Relaxed structures: GaAlNAs

Films of GaAlNAs with (11-20) faces were cut to different thicknesses. Each has the bulk's composition, and bare surfaces. Indices refer to the conventional cell of the ordered crystal (P3m1). The in-plane lattice was held at the bulk's, and all atoms relaxed.

The (11-20) surface of GaAlNAs (P3m1), 3.6 Å film, relaxed in PBE (VASP):
8
Lattice="6.0461 0 0 0 6.1649 0 0 0 14.7793" pbc="T T F"
As 2.152 1.283 5.911
Al 6.028 1.285 7.06
Ga 3.281 2.826 7.388
N 5.165 2.826 7.388
Ga 3.281 5.908 7.391
N 5.165 5.909 7.391
Al 6.028 4.367 7.719
As 2.152 4.366 8.868

The (11-20) surface of GaAlNAs (P3m1), 5.3 Å film, relaxed in PBE (VASP):
12
Lattice="6.0461 0 0 0 6.1649 0 0 0 16.5587" pbc="T T F"
As 2.232 0.81 5.981
Ga 3.332 2.863 6.603
N 5.211 2.995 6.809
Al 6.008 1.343 6.911
N 5.306 0.073 8.279
Ga 3.216 0.225 8.279
As 2.153 4.189 8.279
Al 5.639 4.151 8.279
Al 6.008 1.343 9.648
N 5.211 2.995 9.749
Ga 3.332 2.863 9.956
As 2.232 0.81 10.578

The (11-20) surface of GaAlNAs (P3m1), 7.1 Å film, relaxed in PBE (VASP):
16
Lattice="6.0461 0 0 0 6.1649 0 0 0 18.338" pbc="T T F"
As 2.211 0.887 5.798
Ga 3.338 2.785 6.742
Al 0.077 1.317 7.076
N 5.201 2.911 7.078
Ga 3.262 0.144 7.969
N 5.292 0.029 8.237
As 2.181 4.184 8.342
Al 5.645 4.182 8.366
As 2.181 1.101 9.997
Al 5.645 1.1 9.972
N 5.292 3.112 10.101
Ga 3.262 3.227 10.369
Al 0.077 4.399 11.263
N 5.201 5.994 11.26
Ga 3.338 5.867 11.596
As 2.211 3.97 12.54
